Relaxed structures: CuTi2Sb3

In CuTi2Sb3, one Sb atom in 12 (5-fold site) was replaced by Ge, As or Sn. All runs used one cell of 24 atoms, in which the atoms and the lattice relaxed.

Ge substituting for Sb (5-fold site) in CuTi2Sb3 (P-4m2), 1 in 12, relaxed in r2SCAN (doubtful: the result may have an error that comes from the set-up or the analysis):
24
Lattice="0 7.5135 0 -7.5684 0 0 3.7842 3.7568 8.2659" pbc="T T T"
Sb -5.688 5.635 0.024
Sb -1.88 5.635 0.024
Ti -3.784 1.878 2.149
Ti 0 1.878 2.148
Ti -3.784 5.635 2.183
Ti 0 5.635 2.176
Sb -5.686 3.732 3.123
Sb -1.882 3.732 3.123
Sb -5.686 7.538 3.123
Sb -1.882 7.538 3.123
Sb 0 5.635 5.085
Sb -3.784 5.635 5.179
Sb -3.784 9.392 5.197
Ge 0 9.392 5.624
Ti -1.848 3.721 6.053
Ti 1.848 3.721 6.053
Ti -1.848 7.549 6.053
Ti 1.848 7.549 6.053
Cu 0 3.723 8.162
Cu -3.784 3.774 8.21
Sb -1.864 5.635 8.241
Sb 1.864 5.635 8.241
Cu -3.784 7.496 8.21
Cu 0 7.547 8.162

Ge substituting for Sb (5-fold site) in CuTi2Sb3 (P-4m2), 1 in 12, relaxed in PBEsol:
24
Lattice="0 7.446 0 -7.4833 0 0 3.7416 3.723 8.1606" pbc="T T T"
Sb -5.618 5.584 0.01
Sb -1.865 5.584 0.01
Ti -3.742 1.861 2.125
Ti -3.742 5.584 2.145
Ti 0 5.584 2.132
Ti 0 1.861 2.15
Sb -5.621 3.707 3.087
Sb -1.863 3.707 3.087
Sb -5.621 7.462 3.087
Sb -1.863 7.462 3.087
Sb 0 5.584 5.037
Sb -3.742 5.584 5.114
Sb -3.742 9.307 5.106
Ge 0 9.307 5.405
Ti -1.823 3.684 5.986
Ti 1.823 3.684 5.986
Ti -1.823 7.485 5.986
Ti 1.823 7.485 5.986
Cu -3.742 3.735 8.112
Cu 0 3.707 8.107
Sb -1.857 5.584 8.141
Sb 1.857 5.584 8.141
Cu -3.742 7.434 8.112
Cu 0 7.462 8.107

Ge substituting for Sb (5-fold site) in CuTi2Sb3 (P-4m2), 1 in 12, relaxed in HSE06 (doubtful: the result may have an error that comes from the set-up or the analysis):
24
Lattice="0 7.5039 0 -7.5743 0 0 3.7871 3.752 8.1885" pbc="T T T"
Sb -5.681 5.628 0.03
Sb -1.893 5.628 0.03
Ti 0 1.876 2.132
Ti 0 5.628 2.148
Ti -3.787 1.876 2.152
Ti -3.787 5.628 2.183
Sb -5.698 3.723 3.097
Sb -1.876 3.723 3.097
Sb -5.698 7.533 3.097
Sb -1.876 7.533 3.097
Sb 0 5.628 5.033
Sb -3.787 5.628 5.122
Sb -3.787 9.38 5.178
Ge 0 9.38 5.525
Ti -1.847 3.718 5.989
Ti 1.847 3.718 5.989
Ti -1.847 7.537 5.989
Ti 1.847 7.537 5.989
Cu 0 3.724 8.101
Cu -3.787 3.766 8.106
Cu -3.787 7.49 8.106
Cu 0 7.532 8.101
Sb -1.863 5.628 8.175
Sb 1.863 5.628 8.175

As substituting for Sb (5-fold site) in CuTi2Sb3 (P-4m2), 1 in 12, relaxed in r2SCAN:
24
Lattice="0 7.5322 0 -7.5431 0 0 3.7716 3.7661 8.2302" pbc="T T T"
Cu -3.772 3.765 0.02
Sb -5.669 5.649 0.007
Sb -1.875 5.649 0.007
Cu -3.772 7.534 0.02
Ti -3.772 1.883 2.172
Ti 0 1.883 2.247
Ti -3.772 5.649 2.155
Ti 0 5.649 2.159
Sb -5.645 3.774 3.083
Sb -1.898 3.774 3.083
Sb -5.645 7.525 3.083
Sb -1.898 7.525 3.083
Sb 0 5.649 5.123
Sb -3.772 5.649 5.174
Sb -3.772 9.415 5.154
As 0 9.415 5.265
Ti -1.79 3.69 6.032
Ti 1.79 3.69 6.032
Ti -1.79 7.608 6.032
Ti 1.79 7.608 6.032
Cu -3.772 3.787 8.18
Sb -1.883 5.649 8.218
Sb 1.883 5.649 8.218
Cu -3.772 7.512 8.18

As substituting for Sb (5-fold site) in CuTi2Sb3 (P-4m2), 1 in 12, relaxed in PBEsol:
24
Lattice="0 7.4564 0 -7.4658 0 0 3.7329 3.7282 8.1373" pbc="T T T"
Cu -3.733 3.725 0.027
Sb -5.605 5.592 0.008
Sb -1.861 5.592 0.008
Cu -3.733 7.46 0.027
Ti -3.733 1.864 2.142
Ti -3.733 5.592 2.131
Ti 0 5.592 2.128
Ti 0 1.864 2.214
Sb -5.589 3.736 3.056
Sb -1.877 3.736 3.056
Sb -5.589 7.449 3.056
Sb -1.877 7.449 3.056
Sb -3.733 5.592 5.116
Sb 0 5.592 5.059
Sb -3.733 9.321 5.094
As 0 9.321 5.164
Ti -1.766 3.652 5.971
Ti 1.766 3.652 5.971
Ti -1.766 7.532 5.971
Ti 1.766 7.532 5.971
Cu -3.733 3.743 8.086
Sb -1.866 5.592 8.124
Sb 1.866 5.592 8.124
Cu -3.733 7.442 8.086

As substituting for Sb (5-fold site) in CuTi2Sb3 (P-4m2), 1 in 12, relaxed in HSE06:
24
Lattice="0 7.5335 0 -7.5439 0 0 3.772 3.7667 8.1413" pbc="T T T"
Cu -3.772 3.766 0.03
Sb -5.668 5.65 0.008
Sb -1.876 5.65 0.008
Cu -3.772 7.534 0.03
Ti -3.772 5.65 2.148
Ti 0 5.65 2.138
Ti -3.772 1.883 2.16
Ti 0 1.883 2.216
Sb -5.651 3.77 3.054
Sb -1.892 3.77 3.054
Sb -5.651 7.53 3.054
Sb -1.892 7.53 3.054
Sb -3.772 5.65 5.114
Sb 0 5.65 5.068
Sb -3.772 9.417 5.096
As 0 9.417 5.194
Ti -1.799 3.698 5.964
Ti 1.799 3.698 5.964
Ti -1.799 7.602 5.964
Ti 1.799 7.602 5.964
Cu -3.772 3.787 8.074
Sb -1.882 5.65 8.134
Sb 1.882 5.65 8.134
Cu -3.772 7.513 8.074

Sn substituting for Sb (5-fold site) in CuTi2Sb3 (P-4m2), 1 in 12, relaxed in r2SCAN:
24
Lattice="0 7.5772 0 -7.5949 0 0 3.7974 3.7886 8.2538" pbc="T T T"
Sb -5.681 1.894 0
Sb -1.914 1.894 0
Cu 0 3.791 0.001
Sb -5.694 5.683 0.008
Sb -1.901 5.683 0.008
Cu 0 7.575 0.001
Ti 0 1.894 2.132
Ti -3.797 1.894 2.16
Ti -3.797 5.683 2.183
Ti 0 5.683 2.177
Sb -5.717 3.763 3.117
Sb -1.878 3.763 3.117
Sb -5.717 7.603 3.117
Sb -1.878 7.603 3.117
Sb -3.797 5.683 5.144
Sb 0 5.683 5.121
Sb -3.797 9.472 5.18
Sn 0 9.472 5.335
Ti -1.944 3.819 6.081
Ti 1.944 3.819 6.081
Ti -1.944 7.547 6.081
Ti 1.944 7.547 6.081
Cu 0 3.77 8.149
Cu 0 7.596 8.149

Sn substituting for Sb (5-fold site) in CuTi2Sb3 (P-4m2), 1 in 12, relaxed in PBEsol:
24
Lattice="0 7.4963 0 -7.5123 0 0 3.7562 3.7481 8.171" pbc="T T T"
Sb -5.627 1.874 0.002
Sb -1.885 1.874 0.002
Cu 0 3.752 0.003
Sb -5.632 5.622 0.002
Sb -1.88 5.622 0.002
Cu 0 7.493 0.003
Ti -3.756 1.874 2.134
Ti 0 1.874 2.117
Ti -3.756 5.622 2.149
Ti 0 5.622 2.144
Sb -5.651 3.73 3.088
Sb -1.862 3.73 3.088
Sb -5.651 7.515 3.088
Sb -1.862 7.515 3.088
Sb -3.756 5.622 5.087
Sb 0 5.622 5.085
Sb -3.756 9.37 5.107
Sn 0 9.37 5.205
Ti -1.922 3.775 6.029
Ti 1.922 3.775 6.029
Ti -1.922 7.47 6.029
Ti 1.922 7.47 6.029
Cu 0 3.739 8.102
Cu 0 7.506 8.102

Sn substituting for Sb (5-fold site) in CuTi2Sb3 (P-4m2), 1 in 12, relaxed in HSE06:
24
Lattice="0 7.5731 0 -7.6112 0 0 3.8056 3.7865 8.1723" pbc="T T T"
Sb -5.686 1.893 0.001
Sb -1.925 1.893 0.001
Sb -5.701 5.68 0.02
Sb -1.91 5.68 0.02
Ti -3.806 1.893 2.148
Ti 0 1.893 2.106
Ti -3.806 5.68 2.175
Ti 0 5.68 2.154
Sb -5.733 3.755 3.082
Sb -1.878 3.755 3.082
Sb -5.733 7.604 3.082
Sb -1.878 7.604 3.082
Sb -3.806 5.68 5.089
Sb 0 5.68 5.055
Sb -3.806 9.466 5.162
Sn 0 9.466 5.323
Ti -1.941 3.814 6.007
Ti 1.941 3.814 6.007
Ti -1.941 7.546 6.007
Ti 1.941 7.546 6.007
Cu 0 3.765 8.065
Cu 0 7.595 8.065
Cu -3.806 7.577 8.165
Cu -3.806 11.356 8.165
